Computed properties of La2TiBiO6 (P4/mmm)

This crystal was derived from La2TiFeO6 (P4/mmm; itself made from LaTiO3 by substitution) by replacing Fe by Bi.

How was it computed?
Quantum ESPRESSO relaxed the cell in PBE, with GBRV 1.5 ultrasoft PBE pseudopotentials, cutoffs of 45 Ry for the orbitals and 360 Ry for the density, and Gaussian smearing of 0.1 eV. A copy was also relaxed with the machine-learned potential SevenNet-l3i5.

Computing times, on virtual CPUs of a shared server
Method | k-points | One run
PBE (Quantum ESPRESSO) | 6×6×8 | 3.4 min on 8 CPUs
r2SCAN (VASP) | 6×6×8 | not given
SevenNet-l3i5 | n/a | under 1 s on 1 CPU
One run is the wall time to compute the 10-atom cell from scratch, at fixed geometry with those k-points, plus any analysis of its bands, orbitals and charges, which differs between methods.

A machine-learned potential finds that this structure, once disturbed, distorts and gains at least 395 meV per atom. The density of states is a broadened average over interpolated bands, and can be 20% or more from the value at the Fermi level itself. PBE often misses the gap of magnetic compounds like this one. The spins were started parallel, and another order may lie lower.

Where are the atoms?
data_La2TiBiO6
_symmetry_space_group_name_H-M 'P4/mmm'
_symmetry_Int_Tables_number 123
_cell_length_a 5.918
_cell_length_b 5.918
_cell_length_c 4.306
_cell_angle_alpha 90
_cell_angle_beta 90
_cell_angle_gamma 90
loop_
_atom_site_label
_atom_site_fract_x
_atom_site_fract_y
_atom_site_fract_z
O1 0.5 0.5 0
O2 0.2699 0.2699 0.5
O3 0 0 0
Ti1 0.5 0.5 0.5
Bi1 0 0 0.5
La1 0 0.5 0

What does the calculation predict?
Formation energy (eV/atom): PBE gives −2.315
Spin moment per atom (μB): PBE gives 0.06
Volume per atom (Å³): PBE gives 15.08, SevenNet-l3i5 gives 15.16
Density of states at E_F (states/eV per atom): PBE gives 0.70

It has no band gap in PBE. In VASP, PBE gives a density of states at E_F of 0.82 states/eV per atom. Local-orbital PBE in the program CP2K has no result, as it failed a test of convergence.

What is known of its stability?
At 0 K, SevenNet-l3i5 finds it unstable, with imaginary vibration at the zone centre (down to 281i cm⁻¹).